Relaxed structures: NpSi3

One point defect at a time was put into NpSi3: Si vacancy (site 2 of 2); Np vacancy. The perfect cell has 32 atoms. In each cell the atoms and the lattice relaxed.

A neutral Si vacancy (site 2 of 2) in NpSi3 (P4/mmm), 32-atom cell, spin-polarized, relaxed in LDA:
{"group": "I4/mmm", "cell": {"a": 7.859, "c": 15.726}, "sites": [["Np", "8f", 0.25, 0.25, 0.25], ["Np", "8h", 0.2494, 0.2494, 0], ["Si", "2a", 0, 0, 0], ["Si", "4c", 0, 0.5, 0], ["Si", "4d", 0, 0.5, 0.25], ["Si", "4e", 0, 0, 0.2482], ["Si", "16n", 0, 0.2435, 0.3759], ["Si", "16n", 0, 0.253, 0.1254]]}

A neutral Si vacancy (site 2 of 2) in NpSi3 (P4/mmm), 32-atom cell, spin-polarized, relaxed in r2SCAN (doubtful):
{"group": "I4/mmm", "cell": {"a": 8.109, "c": 16.101}, "sites": [["Np", "8f", 0.25, 0.25, 0.25], ["Np", "8h", 0.2499, 0.2499, 0.5], ["Si", "2a", 0, 0, 0], ["Si", "4c", 0, 0.5, 0], ["Si", "4d", 0, 0.5, 0.25], ["Si", "4e", 0, 0, 0.2448], ["Si", "16n", 0, 0.2522, 0.3743], ["Si", "16n", 0, 0.2602, 0.1258]]}
